Relaxed structures: LaThRu6B4

Biaxial strain was applied to LaThRu6B4 in the (10-10) plane. Positive strain is tensile. The atoms and the rest of the lattice relaxed, so that the only stress is the imposed one.

LaThRu6B4 (P6/mmm), -1% biaxial strain in the (10-10) plane, relaxed in r2SCAN:
{"group": "Cmmm", "cell": {"a": 5.484, "b": 9.676, "c": 6.048}, "sites": [["B", "4i", 0, 0.3342, 0], ["B", "4j", 0, 0.3345, 0.5], ["La", "2a", 0, 0, 0], ["Ru", "4l", 0, 0.5, 0.2505], ["Ru", "8m", 0.25, 0.25, 0.2507], ["Th", "2d", 0, 0, 0.5]]}

LaThRu6B4 (P6/mmm), -1% biaxial strain in the (10-10) plane, relaxed in PBEsol:
{"group": "Cmmm", "cell": {"a": 5.453, "b": 9.624, "c": 5.995}, "sites": [["B", "4i", 0, 0.3342, 0], ["B", "4j", 0, 0.3346, 0.5], ["La", "2a", 0, 0, 0], ["Ru", "4l", 0, 0.5, 0.2503], ["Ru", "8m", 0.25, 0.25, 0.2506], ["Th", "2d", 0, 0, 0.5]]}

LaThRu6B4 (P6/mmm), -2% biaxial strain in the (10-10) plane, relaxed in r2SCAN:
{"group": "Cmmm", "cell": {"a": 5.428, "b": 9.76, "c": 5.987}, "sites": [["B", "4i", 0, 0.3352, 0], ["B", "4j", 0, 0.3357, 0.5], ["La", "2a", 0, 0, 0], ["Ru", "4l", 0, 0.5, 0.2502], ["Ru", "8m", 0.25, 0.25, 0.2507], ["Th", "2d", 0, 0, 0.5]]}

LaThRu6B4 (P6/mmm), -2% biaxial strain in the (10-10) plane, relaxed in PBEsol:
{"group": "Cmmm", "cell": {"a": 5.398, "b": 9.713, "c": 5.934}, "sites": [["B", "4i", 0, 0.3353, 0], ["B", "4j", 0, 0.3359, 0.5], ["La", "2a", 0, 0, 0], ["Ru", "4l", 0, 0.5, 0.2501], ["Ru", "8m", 0.25, 0.25, 0.2506], ["Th", "2d", 0, 0, 0.5]]}

LaThRu6B4 (P6/mmm), -3% biaxial strain in the (10-10) plane, relaxed in r2SCAN:
{"group": "Cmmm", "cell": {"a": 5.373, "b": 9.85, "c": 5.926}, "sites": [["B", "4i", 0, 0.3364, 0], ["B", "4j", 0, 0.3371, 0.5], ["La", "2a", 0, 0, 0], ["Ru", "4l", 0, 0.5, 0.2501], ["Ru", "8m", 0.25, 0.25, 0.2506], ["Th", "2d", 0, 0, 0.5]]}

LaThRu6B4 (P6/mmm), -3% biaxial strain in the (10-10) plane, relaxed in PBEsol:
{"group": "Cmmm", "cell": {"a": 5.343, "b": 9.808, "c": 5.874}, "sites": [["B", "4i", 0, 0.3366, 0], ["B", "4j", 0, 0.3373, 0.5], ["La", "2a", 0, 0, 0], ["Ru", "4l", 0, 0.5, 0.2499], ["Ru", "8m", 0.25, 0.25, 0.2506], ["Th", "2d", 0, 0, 0.5]]}

LaThRu6B4 (P6/mmm), -3% biaxial strain in the (10-10) plane, other dimensions held, relaxed in r2SCAN:
{"group": "Cmmm", "cell": {"a": 5.373, "b": 9.594, "c": 5.926}, "sites": [["B", "4i", 0, 0.335, 0], ["B", "4j", 0, 0.3354, 0.5], ["La", "2a", 0, 0, 0], ["Ru", "4l", 0, 0.5, 0.2501], ["Ru", "8m", 0.25, 0.25, 0.2505], ["Th", "2d", 0, 0, 0.5]]}

LaThRu6B4 (P6/mmm), -3% biaxial strain in the (10-10) plane, other dimensions held, relaxed in PBEsol:
{"group": "Cmmm", "cell": {"a": 5.343, "b": 9.541, "c": 5.874}, "sites": [["B", "4i", 0, 0.335, 0], ["B", "4j", 0, 0.3355, 0.5], ["La", "2a", 0, 0, 0], ["Ru", "4l", 0, 0.5, 0.25], ["Ru", "8m", 0.25, 0.25, 0.2504], ["Th", "2d", 0, 0, 0.5]]}
